Crystal record: Tl2NiPbTe4 (I-42m)

Tl2NiPbTe4 was derived from Tl2NiSnTe4 (I-42m; itself made from Tl2MnGeTe4 by substitution) by replacing Sn by Pb.

The geometry is from PBEsol (GPAW, 600 eV cutoff) under symmetry constraints. Values from the machine-learned potential PET-OMat-S follow a separate relaxation.

Computing times, on virtual CPUs of a shared server
Method | k-points | One run
PBEsol (GPAW) | 7×7×7 | 2.2 min on 4 CPUs
PET-OMat-S | n/a | under 1 s on 1 CPU
One run is the wall time to compute the 8-atom cell from scratch, at fixed geometry with those k-points, plus any analysis of its bands, orbitals and charges, which differs between methods.

A machine-learned potential finds that this structure, once disturbed, distorts and gains at least 38 meV per atom. The density of states is a broadened average over interpolated bands, and can be 20% or more from the value at the Fermi level itself. The properties listed below are for a state with no moment on Ni.

data_Tl2NiPbTe4
_symmetry_space_group_name_H-M 'I-42m'
_symmetry_Int_Tables_number 121
_cell_length_a 8.294
_cell_length_b 8.294
_cell_length_c 6.543
_cell_angle_alpha 90
_cell_angle_beta 90
_cell_angle_gamma 90
loop_
_atom_site_label
_atom_site_fract_x
_atom_site_fract_y
_atom_site_fract_z
Ni1 0 0 0.5
Pb1 0 0 0
Te1 0.3086 0.3086 0.1564
Tl1 0 0.5 0

At 0 K, PET-OMat-S finds a vibration that is very soft or unstable.

Property | Method and value
Formation energy (eV/atom) | PBEsol gives −0.082, PET-OMat-S gives −0.129
Volume per atom (Å³) | PBEsol gives 28.13, PET-OMat-S gives 31.26
Density of states at E_F (states/eV per atom) | PBEsol gives 0.68

It has no band gap in PBEsol, and the states at the Fermi level are mainly Te p and Ni d.